Relaxed structures: GaN

In GaN, one Ga atom in 27 was replaced by Al, Ge or Pb. All runs used one cell of 54 atoms, in which the atoms and the lattice relaxed.

Al substituting for Ga in GaN (Fm-3m), 1 in 27, relaxed in r2SCAN:
{"group": "Fm-3m", "cell": {"a": 12.633}, "sites": [["Al", "4a", 0, 0, 0], ["Ga", "24e", 0, 0, 0.3331], ["Ga", "32f", 0.1667, 0.1667, 0.3333], ["Ga", "48h", 0, 0.1663, 0.1663], ["N", "4b", 0, 0, 0.5], ["N", "24e", 0, 0, 0.1638], ["N", "32f", 0.1667, 0.1667, 0.1667], ["N", "48i", 0, 0.1666, 0.3334]]}

Al substituting for Ga in GaN (Fm-3m), 1 in 27, relaxed in PBEsol:
{"group": "Fm-3m", "cell": {"a": 12.641}, "sites": [["Al", "4a", 0, 0, 0], ["Ga", "24e", 0, 0, 0.333], ["Ga", "32f", 0.1667, 0.1667, 0.3333], ["Ga", "48h", 0, 0.1664, 0.1664], ["N", "4b", 0, 0, 0.5], ["N", "24e", 0, 0, 0.1638], ["N", "32f", 0.1667, 0.1667, 0.1667], ["N", "48i", 0, 0.1667, 0.3333]]}

Al substituting for Ga in GaN (Fm-3m), 1 in 27, relaxed in r2SCAN+rVV10:
{"group": "Fm-3m", "cell": {"a": 12.611}, "sites": [["Al", "4a", 0, 0, 0], ["Ga", "24e", 0, 0, 0.333], ["Ga", "32f", 0.1667, 0.1667, 0.3333], ["Ga", "48h", 0, 0.1664, 0.1664], ["N", "4b", 0, 0, 0.5], ["N", "24e", 0, 0, 0.1638], ["N", "32f", 0.1667, 0.1667, 0.1667], ["N", "48i", 0, 0.1667, 0.3333]]}

Ge substituting for Ga in GaN (Fm-3m), 1 in 27, relaxed in r2SCAN:
{"group": "Fm-3m", "cell": {"a": 12.68}, "sites": [["Ga", "24e", 0, 0, 0.3346], ["Ga", "32f", 0.1669, 0.1669, 0.3331], ["Ga", "48h", 0, 0.1672, 0.1672], ["Ge", "4a", 0, 0, 0], ["N", "4b", 0, 0, 0.5], ["N", "24e", 0, 0, 0.1623], ["N", "32f", 0.1665, 0.1665, 0.1665], ["N", "48i", 0, 0.1664, 0.3336]]}

Ge substituting for Ga in GaN (Fm-3m), 1 in 27, relaxed in PBEsol:
{"group": "Fm-3m", "cell": {"a": 12.687}, "sites": [["Ga", "24e", 0, 0, 0.3346], ["Ga", "32f", 0.1669, 0.1669, 0.3331], ["Ga", "48h", 0, 0.1672, 0.1672], ["Ge", "4a", 0, 0, 0], ["N", "4b", 0, 0, 0.5], ["N", "24e", 0, 0, 0.1623], ["N", "32f", 0.1665, 0.1665, 0.1665], ["N", "48i", 0, 0.1664, 0.3336]]}

Ge substituting for Ga in GaN (Fm-3m), 1 in 27, relaxed in r2SCAN+rVV10:
{"group": "Fm-3m", "cell": {"a": 12.658}, "sites": [["Ga", "24e", 0, 0, 0.3346], ["Ga", "32f", 0.1669, 0.1669, 0.3331], ["Ga", "48h", 0, 0.1673, 0.1673], ["Ge", "4a", 0, 0, 0], ["N", "4b", 0, 0, 0.5], ["N", "24e", 0, 0, 0.1625], ["N", "32f", 0.1665, 0.1665, 0.1665], ["N", "48i", 0, 0.1664, 0.3336]]}

Pb substituting for Ga in GaN (Fm-3m), 1 in 27, relaxed in r2SCAN:
{"group": "Fm-3m", "cell": {"a": 12.771}, "sites": [["Ga", "24e", 0, 0, 0.3344], ["Ga", "32f", 0.1668, 0.1668, 0.3332], ["Ga", "48h", 0, 0.1694, 0.1694], ["N", "4b", 0, 0, 0.5], ["N", "24e", 0, 0, 0.1758], ["N", "32f", 0.1667, 0.1667, 0.1667], ["N", "48i", 0, 0.1669, 0.3331], ["Pb", "4a", 0, 0, 0]]}

Pb substituting for Ga in GaN (Fm-3m), 1 in 27, relaxed in PBEsol:
{"group": "Fm-3m", "cell": {"a": 12.776}, "sites": [["Ga", "24e", 0, 0, 0.3346], ["Ga", "32f", 0.1668, 0.1668, 0.3332], ["Ga", "48h", 0, 0.1694, 0.1694], ["N", "4b", 0, 0, 0.5], ["N", "24e", 0, 0, 0.1756], ["N", "32f", 0.1666, 0.1666, 0.1666], ["N", "48i", 0, 0.1668, 0.3332], ["Pb", "4a", 0, 0, 0]]}

Pb substituting for Ga in GaN (Fm-3m), 1 in 27, relaxed in r2SCAN+rVV10:
{"group": "Fm-3m", "cell": {"a": 12.747}, "sites": [["Ga", "24e", 0, 0, 0.3345], ["Ga", "32f", 0.1668, 0.1668, 0.3332], ["Ga", "48h", 0, 0.1694, 0.1694], ["N", "4b", 0, 0, 0.5], ["N", "24e", 0, 0, 0.1758], ["N", "32f", 0.1667, 0.1667, 0.1667], ["N", "48i", 0, 0.1669, 0.3331], ["Pb", "4a", 0, 0, 0]]}
